Orthorhombic LiSbS2 from first principles

This crystal was modelled from CuSbS2 (Pnma) by replacing Cu by Li.

Structure relaxed by HSE06+D3 in the program VASP. Relaxed separately: r2SCAN+D3(BJ) (VASP) and the machine-learned potential MACE-MPA-0+D3(BJ).

Computing times, on virtual CPUs of a shared Intel Xeon server
Method | k-points | One run
HSE06+D3 (VASP) | 2×3×1 | 4 min on 4 CPUs
r2SCAN+D3(BJ) (VASP) | 5×7×2 | 5.1 min on 8 CPUs
LAK (VASP) | 5×7×2 | 19 min on 4 CPUs
TASK (VASP) | 5×7×2 | 10 min on 4 CPUs
M06-SX (VASP) | 3×4×1 | 5.5 min on 8 CPUs
G0W0@PBE (VASP) | 3×4×1 | 54 min on 16 CPUs
evGW@r2SCAN (VASP) | 3×4×1 | 1.7 h on 16 CPUs
MACE-MPA-0+D3(BJ) | n/a | under 1 s on 1 CPU
One run is the wall time to compute the 16-atom cell from scratch, at fixed geometry with those k-points, plus any analysis of its bands, orbitals and charges, which differs between methods. Semilocal runs correct the energies, forces and stresses of HSE06+D3 (VASP) for a coarse k-mesh, and a single run's time leaves them out.

Spin-orbit coupling is left out of the properties listed below, though the crystal holds Sb. The formation energy's elemental references include the S8 molecule. Optical values are for the mean permittivity over polarisations, from direct transitions, broadened by 0.1 eV or more, and lack excitons, local fields and phonons. They have a k-mesh of their own (8×10×4), which can leave them a few per cent off. For HSE06+D3 they come from its own bands, often on a coarser mesh. The onset of absorption is not the band gap. In tests on known crystals, it was typically 23% too low in PBEsol and 8% too low in r2SCAN, but 9% too high with the hybrid HSE06. In tests on transparent crystals, the index at 589 nm was typically 11% too high in PBEsol and 6% too high in r2SCAN, and 3 or 4% off with the hybrid HSE06. HSE06+D3 (VASP): In tests on layered crystals, this functional mostly had a layer's own lattice within 1%, but put the layers 2 to 3% too far apart. The HSE06+D3 k-mesh is coarse, which can put its gap about 0.1 eV off.

Orthorhombic, Pnma (No. 62), with a = 5.912 Å, b = 3.847 Å, c = 15.138 Å
S 4c (0.150, 1/4, 0.6675), 4c (0.366, 1/4, 0.4140)
Li 4c (0.235, 1/4, 0.8248)
Sb 4c (0.269, 1/4, 0.0605)

Li has 4 S at 2.42 to 2.46 Å; Sb has 3 S at 2.41 to 2.56 Å.

Property | Method and value
Band gap (eV) | HSE06+D3 gives 2.38, r2SCAN+D3(BJ) gives 1.96
Formation energy (eV/atom) | r2SCAN+D3(BJ) gives −0.862, MACE-MPA-0+D3(BJ) gives −0.807
Volume per atom (Å³) | HSE06+D3 gives 21.52, r2SCAN+D3(BJ) gives 21.60, MACE-MPA-0+D3(BJ) gives 21.34
Onset of strong absorption (10 per μm), in eV | HSE06+D3 gives 2.78, r2SCAN+D3(BJ) gives 2.39
Reflectance at 589 nm (%) | HSE06+D3 gives 24.8, r2SCAN+D3(BJ) gives 30.6
Refractive index at 589 nm | HSE06+D3 gives 2.98, r2SCAN+D3(BJ) gives 3.47

In HSE06+D3 the gap is nearly direct. evGW@r2SCAN tends to overestimate gaps. The self-consistent evGW@r2SCAN in the program VASP gives a band gap of 2.90 eV.

A sample of this composition has been made, with a cell that fits C2/c (Huber et al., 2014).

At 0 K, MACE-MPA-0+D3(BJ) finds no imaginary vibration in a supercell of 64 atoms.